Relaxed structures: ScTeS

In ScTeS, one Te atom in 12 was replaced by Cl, Br or I. All runs used one cell of 36 atoms, in which the atoms and the lattice relaxed.

ScTeS (Cmcm), relaxed in HSE06:
{"group": "Cmcm", "cell": {"a": 3.976, "b": 14.455, "c": 5.272}, "sites": [["S", "4c", 0, 0.1973, 0.75], ["Sc", "4c", 0, 0.1897, 0.25], ["Te", "4c", 0, 0.4629, 0.75]]}

Cl substituting for Te in ScTeS (Cmcm), 1 in 12, relaxed in r2SCAN:
{"group": "Imm2", "cell": {"a": 10.503, "b": 11.84, "c": 14.824}, "sites": [["Cl", "2a", 0, 0, 0.4617], ["S", "2a", 0, 0, 0.6876], ["S", "2b", 0, 0.5, 0.1768], ["S", "4c", 0.2499, 0.5, 0.5672], ["S", "4d", 0, 0.1658, 0.1739], ["S", "4d", 0, 0.3339, 0.6715], ["S", "8e", 0.2498, 0.3351, 0.0746], ["Sc", "2a", 0, 0, 0.0613], ["Sc", "2b", 0, 0.5, 0.5589], ["Sc", "4c", 0.2483, 0.5, 0.188], ["Sc", "4d", 0, 0.1599, 0.5692], ["Sc", "4d", 0, 0.3337, 0.0635], ["Sc", "8e", 0.2496, 0.1626, 0.1837], ["Te", "2b", 0, 0.5, 0.9081], ["Te", "4c", 0.2487, 0, 0.3261], ["Te", "4d", 0, 0.1678, 0.9124], ["Te", "4d", 0, 0.3228, 0.4121], ["Te", "8e", 0.2494, 0.3304, 0.3362]]}

Cl substituting for Te in ScTeS (Cmcm), 1 in 12, relaxed in PBEsol:
{"group": "Imm2", "cell": {"a": 10.308, "b": 11.6, "c": 14.518}, "sites": [["Cl", "2a", 0, 0, 0.4548], ["S", "2a", 0, 0, 0.6889], ["S", "2b", 0, 0.5, 0.182], ["S", "4c", 0.2496, 0.5, 0.5628], ["S", "4d", 0, 0.1645, 0.1848], ["S", "4d", 0, 0.3318, 0.6778], ["S", "8e", 0.249, 0.3339, 0.0667], ["Sc", "2a", 0, 0, 0.0692], ["Sc", "2b", 0, 0.5, 0.5639], ["Sc", "4c", 0.2488, 0.5, 0.1815], ["Sc", "4d", 0, 0.1599, 0.569], ["Sc", "4d", 0, 0.3298, 0.0708], ["Sc", "8e", 0.2486, 0.3358, 0.6792], ["Te", "2b", 0, 0.5, 0.9141], ["Te", "4c", 0.2439, 0.5, 0.829], ["Te", "4d", 0, 0.1662, 0.9157], ["Te", "4d", 0, 0.3256, 0.4139], ["Te", "8e", 0.2499, 0.1682, 0.8333]]}

Cl substituting for Te in ScTeS (Cmcm), 1 in 12, relaxed in HSE06:
{"group": "Imm2", "cell": {"a": 10.533, "b": 11.818, "c": 14.855}, "sites": [["Cl", "2a", 0, 0, 0.4674], ["S", "2a", 0, 0, 0.6897], ["S", "2b", 0, 0.5, 0.1737], ["S", "4c", 0.2498, 0, 0.068], ["S", "4d", 0, 0.168, 0.1658], ["S", "4d", 0, 0.336, 0.6706], ["S", "8e", 0.2495, 0.1639, 0.5789], ["Sc", "2a", 0, 0, 0.0566], ["Sc", "2b", 0, 0.5, 0.5578], ["Sc", "4c", 0.2478, 0.5, 0.1917], ["Sc", "4d", 0, 0.1603, 0.5711], ["Sc", "4d", 0, 0.3381, 0.0568], ["Sc", "8e", 0.2476, 0.1604, 0.1863], ["Te", "2b", 0, 0.5, 0.899], ["Te", "4c", 0.2364, 0, 0.3256], ["Te", "4d", 0, 0.1684, 0.908], ["Te", "4d", 0, 0.3218, 0.4115], ["Te", "8e", 0.2488, 0.3292, 0.3392]]}

Br substituting for Te in ScTeS (Cmcm), 1 in 12, relaxed in r2SCAN:
{"group": "Imm2", "cell": {"a": 10.506, "b": 11.896, "c": 14.771}, "sites": [["Br", "2b", 0, 0.5, 0.3021], ["S", "2a", 0, 0, 0.5739], ["S", "2b", 0, 0.5, 0.0655], ["S", "4c", 0.2497, 0, 0.1819], ["S", "4d", 0, 0.1666, 0.0776], ["S", "4d", 0, 0.3361, 0.5719], ["S", "8e", 0.2492, 0.1657, 0.6765], ["Sc", "2a", 0, 0, 0.1906], ["Sc", "2b", 0, 0.5, 0.6865], ["Sc", "4c", 0.2484, 0, 0.5633], ["Sc", "4d", 0, 0.1706, 0.6829], ["Sc", "4d", 0, 0.3376, 0.1812], ["Sc", "8e", 0.2489, 0.1643, 0.0672], ["Te", "2a", 0, 0, 0.836], ["Te", "4c", 0.2386, 0, 0.9237], ["Te", "4d", 0, 0.1744, 0.3378], ["Te", "4d", 0, 0.3328, 0.8357], ["Te", "8e", 0.2497, 0.1689, 0.4145]]}

Br substituting for Te in ScTeS (Cmcm), 1 in 12, relaxed in PBEsol:
{"group": "Imm2", "cell": {"a": 10.329, "b": 11.654, "c": 14.465}, "sites": [["Br", "2a", 0, 0, 0.4421], ["S", "2a", 0, 0, 0.6865], ["S", "2b", 0, 0.5, 0.181], ["S", "4c", 0.2496, 0.5, 0.5638], ["S", "4d", 0, 0.1638, 0.186], ["S", "4d", 0, 0.3325, 0.6793], ["S", "8e", 0.2489, 0.3331, 0.0665], ["Sc", "2a", 0, 0, 0.0697], ["Sc", "2b", 0, 0.5, 0.5646], ["Sc", "4c", 0.2489, 0.5, 0.1807], ["Sc", "4d", 0, 0.1631, 0.5698], ["Sc", "4d", 0, 0.328, 0.0717], ["Sc", "8e", 0.248, 0.335, 0.6795], ["Te", "2b", 0, 0.5, 0.9166], ["Te", "4c", 0.2386, 0.5, 0.83], ["Te", "4d", 0, 0.166, 0.916], ["Te", "4d", 0, 0.3279, 0.4141], ["Te", "8e", 0.2498, 0.1675, 0.8332]]}

Br substituting for Te in ScTeS (Cmcm), 1 in 12, relaxed in HSE06:
{"group": "Imm2", "cell": {"a": 10.546, "b": 11.855, "c": 14.885}, "sites": [["Br", "2b", 0, 0.5, 0.2922], ["S", "2a", 0, 0, 0.5753], ["S", "2b", 0, 0.5, 0.0614], ["S", "4c", 0.2495, 0.5, 0.6821], ["S", "4d", 0, 0.1632, 0.0793], ["S", "4d", 0, 0.3331, 0.5829], ["S", "8e", 0.2499, 0.3362, 0.1706], ["Sc", "2a", 0, 0, 0.1924], ["Sc", "2b", 0, 0.5, 0.693], ["Sc", "4c", 0.2479, 0, 0.5578], ["Sc", "4d", 0, 0.1628, 0.6909], ["Sc", "4d", 0, 0.3376, 0.1774], ["Sc", "8e", 0.2477, 0.339, 0.5648], ["Te", "2a", 0, 0, 0.8472], ["Te", "4c", 0.2444, 0.5, 0.4271], ["Te", "4d", 0, 0.1768, 0.338], ["Te", "4d", 0, 0.3313, 0.8411], ["Te", "8e", 0.2488, 0.171, 0.4109]]}

I substituting for Te in ScTeS (Cmcm), 1 in 12, relaxed in r2SCAN:
{"group": "Imm2", "cell": {"a": 10.538, "b": 11.959, "c": 14.705}, "sites": [["I", "2a", 0, 0, 0.4306], ["S", "2a", 0, 0, 0.681], ["S", "2b", 0, 0.5, 0.1752], ["S", "4c", 0.2498, 0.5, 0.5695], ["S", "4d", 0, 0.1632, 0.1799], ["S", "4d", 0, 0.3341, 0.675], ["S", "8e", 0.2491, 0.3335, 0.0729], ["Sc", "2a", 0, 0, 0.0648], ["Sc", "2b", 0, 0.5, 0.5612], ["Sc", "4c", 0.2487, 0.5, 0.1855], ["Sc", "4d", 0, 0.1666, 0.5699], ["Sc", "4d", 0, 0.3273, 0.0688], ["Sc", "8e", 0.2479, 0.3343, 0.6823], ["Te", "2b", 0, 0.5, 0.9169], ["Te", "4c", 0.2306, 0.5, 0.8274], ["Te", "4d", 0, 0.167, 0.9145], ["Te", "4d", 0, 0.3294, 0.4133], ["Te", "8e", 0.2498, 0.3319, 0.3354]]}

I substituting for Te in ScTeS (Cmcm), 1 in 12, relaxed in PBEsol:
{"group": "Imm2", "cell": {"a": 10.381, "b": 11.69, "c": 14.426}, "sites": [["I", "2a", 0, 0, 0.4261], ["S", "2a", 0, 0, 0.6839], ["S", "2b", 0, 0.5, 0.1811], ["S", "4c", 0.2498, 0.5, 0.5652], ["S", "4d", 0, 0.164, 0.1858], ["S", "4d", 0, 0.3338, 0.6817], ["S", "8e", 0.2492, 0.333, 0.0666], ["Sc", "2a", 0, 0, 0.0696], ["Sc", "2b", 0, 0.5, 0.5664], ["Sc", "4c", 0.2493, 0.5, 0.1806], ["Sc", "4d", 0, 0.1676, 0.5716], ["Sc", "4d", 0, 0.3284, 0.0718], ["Sc", "8e", 0.2483, 0.3339, 0.6796], ["Te", "2b", 0, 0.5, 0.9178], ["Te", "4c", 0.2348, 0.5, 0.8298], ["Te", "4d", 0, 0.1662, 0.9154], ["Te", "4d", 0, 0.3311, 0.4147], ["Te", "8e", 0.2499, 0.167, 0.8342]]}

I substituting for Te in ScTeS (Cmcm), 1 in 12, relaxed in HSE06:
{"group": "Imm2", "cell": {"a": 10.528, "b": 11.933, "c": 14.653}, "sites": [["I", "2b", 0, 0.5, 0.3183], ["S", "2a", 0, 0, 0.5752], ["S", "2b", 0, 0.5, 0.0686], ["S", "4c", 0.2497, 0, 0.1807], ["S", "4d", 0, 0.1655, 0.0758], ["S", "4d", 0, 0.3371, 0.5707], ["S", "8e", 0.249, 0.1662, 0.6764], ["Sc", "2a", 0, 0, 0.19], ["Sc", "2b", 0, 0.5, 0.6862], ["Sc", "4c", 0.2487, 0, 0.5633], ["Sc", "4d", 0, 0.1727, 0.6815], ["Sc", "4d", 0, 0.3337, 0.1802], ["Sc", "8e", 0.2479, 0.1655, 0.0675], ["Te", "2a", 0, 0, 0.8335], ["Te", "4c", 0.23, 0, 0.9226], ["Te", "4d", 0, 0.1711, 0.3379], ["Te", "4d", 0, 0.3328, 0.8364], ["Te", "8e", 0.2497, 0.1686, 0.4136]]}
